Crystal record: Ti5BSn3 (P63/mcm)

This crystal was built from Zr5BSn3 (P63/mcm) by replacing Zr by Ti.

Method
Structure relaxed by r2SCAN in the program VASP. Relaxed separately: PBEsol (Quantum ESPRESSO) and the machine-learned potential SevenNet-0.

Computing times, on virtual CPUs of a shared Intel Xeon server
Method | k-points | One run
r2SCAN (VASP) | 4×4×5 | not given
r2SCAN (GPAW) | 4×4×5 | 16 min on 8 CPUs
PBEsol (Quantum ESPRESSO) | 4×4×5 | not given
SevenNet-0 | n/a | under 1 s on 1 CPU
One run is the wall time to compute the 18-atom cell from scratch, at fixed geometry with those k-points, plus any analysis of its bands, orbitals and charges, which differs between methods.

The density of states is a broadened average over interpolated bands, and can be 20% or more from the value at the Fermi level itself.

Structure
Hexagonal, P63/mcm (No. 193), with a = 8.089 Å, c = 5.438 Å
B 2b (0, 0, 0)
Ti 4d (1/3, 2/3, 0), 6g (0, 0.2251, 1/4)
Sn 6g (0, 0.6016, 1/4)

Properties
Formation energy (eV/atom): r2SCAN gives −0.546, PBEsol gives −0.581, SevenNet-0 gives −0.562
Volume per atom (Å³): r2SCAN gives 17.12, PBEsol gives 16.62, SevenNet-0 gives 17.34
Bulk modulus (GPa): SevenNet-0 gives 114
Density of states within 0.4 eV of E_F (states/eV per atom): r2SCAN gives 0.68, PBEsol gives 0.72

It has no band gap in r2SCAN, and the states at the Fermi level are mainly Ti d.

Stability
At 0 K, SevenNet-0 finds it unstable, with imaginary vibration at the zone centre (down to 208i cm⁻¹).